Monoclinic Ti3S2O4 from first principles

Ti3S2O4 was built from TiS2 (P-3m1) by replacing 66.7% of the S by O in an ordered pattern.

How was it computed?
Our DFT code relaxed the cell in r2SCAN+D3(BJ), with our DFT code's soft PAW datasets, plane waves to 500 eV, Gaussian smearing of 0.1 eV. A copy was also relaxed with the hybrid HSE06+D3(BJ) (our DFT code) and rVV10 (our DFT code).

Computing times, on virtual CPUs of a shared AMD EPYC server
Method | k-points | One run
r2SCAN+D3(BJ) (our DFT code) | 6×7×7 | 74 s on 1 CPU
r2SCAN+D3(BJ) (VASP) | 6×7×7 | not given
rVV10 (our DFT code) | 6×7×7 | 36 s on 1 CPU
r2SCAN+rVV10 (VASP) | 6×7×7 | not given
TM (VASP) | 6×7×7 | not given
HSEsol (our DFT code) | 3×4×4 | 46 s on 1 CPU
HSE06+D3(BJ) (our DFT code) | 4×4×4 | 73 s on 1 CPU
PBEsol+DMFT (w2dynamics) | 8×8×6 | not given
One run is the wall time to compute the 9-atom cell from scratch, at fixed geometry with those k-points, plus any analysis of its bands, orbitals and charges, which differs between methods. Semilocal runs correct the energies, forces and stresses of HSE06+D3(BJ) (our DFT code) for a coarse k-mesh, and a single run's time leaves them out. DMFT's k-points and times are for primitive cells, which can have fewer atoms, and one run covers its bands and all the iterations of its loop.

The cell's proportions changed by 22% as it relaxed. The formation energy's elemental references include the S8 molecule. HSE06+D3(BJ) (our DFT code): In tests on layered crystals, this functional made a layer's own lattice about 1% too small, and put the layers about 3% too close. The HSE06+D3(BJ) k-mesh is coarse, which can put its gap about 0.05 eV off.

What does the calculation predict?
Property | r2SCAN+D3(BJ) | HSE06+D3(BJ) | rVV10
Band gap (eV) | 1.48 | 2.21 | 1.11
Formation energy (eV/atom) | −2.625 | −2.514 | −2.510
Volume per atom (Å³) | 15.19 | 14.43 | 15.54
Bulk modulus (GPa) | n/a | n/a | 49
Harmonic-mean hole mass (m_e) | 0.58 | 0.53 | 0.56
Shear modulus (GPa) | n/a | n/a | 26

In r2SCAN+D3(BJ) the gap is indirect; the valence edge is mainly S p and O p; the conduction edge is mainly Ti d. Dynamical mean-field theory (PBEsol+DMFT in w2dynamics; U = 4.6 eV and J = 0.57 eV on Ti d; a static U of 8 eV on O p and 3 eV on S p) describes the paramagnet at 600 K. Such results depend on U and J, and a gap is typically 0.6 eV off. The paramagnet is an insulator, whose states are 7% Ti d just below the gap and 36% just above. It has a gap of about 1.6 eV and no large unscreened d moment.

What is known of its stability?
At 0 K, r2SCAN+D3(BJ) finds no imaginary vibration at the zone centre, though rVV10 finds it unstable, with imaginary vibration at the zone centre (down to 57i cm⁻¹).

Where are the atoms?
{"space_group": "C2/m (No. 12)", "abc_angstrom": [5.404, 9.286, 5.547], "angles": [90, 100.83, 90], "sites": [["O", "8j", 0.2046, 0.1595, 0.156], ["S", "4i", 0.7065, 0, 0.287], ["Ti", "2a", 0, 0, 0], ["Ti", "4g", 0, 0.3203, 0]]}